Au3NbSe3S (R3m)

This crystal was modelled from Cu3NbSe4 (P-43m) by replacing Cu by Au, then replacing 25% of the Se by S in an ordered pattern.

Method
We optimised the atoms and lattice with plane-wave PBE, keeping the symmetry. We then ran the hybrid HSEsol on the result. For comparison we relaxed it with the machine-learned potential PET-OMAD-S.

Computing times, on virtual CPUs of a shared Intel Xeon (Granite Rapids) server
Method | k-points | One run
PBE | 4×4×4 | 51 s on 1 CPU
HSEsol | 3×3×3 | 2.9 min on 2 CPUs
PET-OMAD-S | n/a | under 1 s on 1 CPU
One run is the wall time to compute the 8-atom cell from scratch, at fixed geometry with those k-points, plus any analysis of its bands, orbitals and charges, which differs between methods.

The HSEsol k-mesh misses a band edge, which was reached by a step of 0.41 eV along the PBE bands.

Structure
The crystal is trigonal, R3m (No. 160, hexagonal axes), with a = 8.514 Å, c = 10.751 Å. Its sites are Au 9b (0.3314, 0.1657, 0.1693); S 3a (0, 0, 0.2198); Se 9b (0.5048, 0.0096, 0.2574); Nb 3a (0, 0, 0.0003).

Stability
At 0 K, PBE finds no imaginary vibration at the zone centre.

Properties
Property | Method and value
Band gap (eV) | PBE gives 0.41, HSEsol gives 1.21
Volume per atom (Å³) | PBE gives 28.12, PET-OMAD-S gives 26.84
Bulk modulus (GPa) | PBE gives 32, PET-OMAD-S gives 37
Harmonic-mean electron mass (m_e) | PBE gives 0.208
Harmonic-mean hole mass (m_e) | PBE gives 0.46
Shear modulus (GPa) | PBE gives 17, PET-OMAD-S gives 21

In PBE the gap is indirect; the valence edge is mainly Se p and Au d.